Computed properties of Cu3Fe3SSe5 (P3m1)

The starting structure is that of CuSe (P6_3/mmc), with 1/2 of the Cu replaced by Fe and 1/6 of the Se replaced by S in one ordered arrangement.

How was it computed?
rev-vdW-DF2: plane-wave DFT (VASP), gave the structure

Computing times, on virtual CPUs of a shared server
Method | k-points | One run
rev-vdW-DF2 (VASP) | 10×10×2 | 7 min on 16 CPUs
One run is the wall time to compute the 12-atom cell from scratch, at fixed geometry with those k-points, plus any analysis of its bands, orbitals and charges, which differs between methods.

The density of states is a broadened average over interpolated bands, and can be 20% or more from the value at the Fermi level itself. The formation energy's elemental references include the S8 molecule. The spins were started parallel, and another order may lie lower. The k-mesh alone can make changes of about 3% in the density of states, so its trend here is hardly resolved.

Where are the atoms?
The crystal is trigonal, P3m1 (No. 156), with a = 3.826 Å, c = 18.136 Å. Its sites are S 1b (1/3, 2/3, 0.2590); Fe 1c (2/3, 1/3, 0.2035), 1b (1/3, 2/3, 0.8001), 1b (1/3, 2/3, 0.1381); Cu 1c (2/3, 1/3, 0.6032), 1b (1/3, 2/3, 0.3841), 1c (2/3, 1/3, 0.8757); Se 1c (2/3, 1/3, 0.7344), 1a (0, 0, 0.5604), 1a (0, 0, 0.0970), 1a (0, 0, 0.4258), 1a (0, 0, 0.9186).

What does the calculation predict?
Method | Formation energy (eV/atom) | Spin moment per atom (μB) | Volume per atom (Å³) | Density of states within 0.4 eV of E_F (states/eV per atom)
rev-vdW-DF2 | −0.092 | 0.62 | 19.16 | 0.74

It has no band gap in rev-vdW-DF2, and the states at the Fermi level are mainly Fe d. LDA in the program GPAW has no result, as it didn't converge within the allowed steps.